Relaxed structures: ZnS

The amount of Sb in ZnS was varied, by putting it in place of one S atom (site 4 of 4) in cells of 48 and 16 atoms. In each cell the atoms and the lattice relaxed.

Sb substituting for S (site 4 of 4) in ZnS (P63mc), 4.17% Sb, spin-polarized, relaxed in PBE (VASP):
{"group": "P31m", "cell": {"a": 6.691, "c": 25.429}, "sites": [["S", "1a", 0, 0, 0.0331], ["S", "1a", 0, 0, 0.2796], ["S", "2b", "1/3", "2/3", 0.0326], ["S", "2b", "1/3", "2/3", 0.2802], ["S", "2b", "1/3", "2/3", 0.6566], ["S", "3c", 0, 0.3307, 0.9094], ["S", "3c", 0, 0.3322, 0.4034], ["S", "3c", 0, 0.6608, 0.7859], ["S", "3c", 0, 0.6619, 0.5269], ["S", "3c", 0, 0.6663, 0.1562], ["Sb", "1a", 0, 0, 0.6586], ["Zn", "1a", 0, 0, 0.1257], ["Zn", "1a", 0, 0, 0.372], ["Zn", "1a", 0, 0, 0.7589], ["Zn", "2b", "1/3", "2/3", 0.1253], ["Zn", "2b", "1/3", "2/3", 0.3729], ["Zn", "2b", "1/3", "2/3", 0.7526], ["Zn", "3c", 0, 0.3304, 0.4961], ["Zn", "3c", 0, 0.3327, 0.002], ["Zn", "3c", 0, 0.6436, 0.6194], ["Zn", "3c", 0, 0.6626, 0.8786], ["Zn", "3c", 0, 0.6661, 0.249]]}

Sb substituting for S (site 4 of 4) in ZnS (P63mc), 12.5% Sb, relaxed in PBE (VASP):
16
Lattice="3.8615 0 0 -1.9307 3.3442 0 0 0 26.0562" pbc="T T T"
S 0 0 2.2
Zn 0 2.229 2.986
S 0 2.229 5.339
Zn 1.931 1.115 6.144
Sb 1.931 1.115 8.822
Zn 0 2.229 10.229
S 0 2.229 12.551
Zn 0 0 13.337
S 0 0 15.692
Zn 1.931 1.115 16.479
S 1.931 1.115 18.832
Zn 0 2.229 19.623
S 0 2.229 21.98
Zn 1.931 1.115 22.767
S 1.931 1.115 25.118
Zn 0 0 25.903
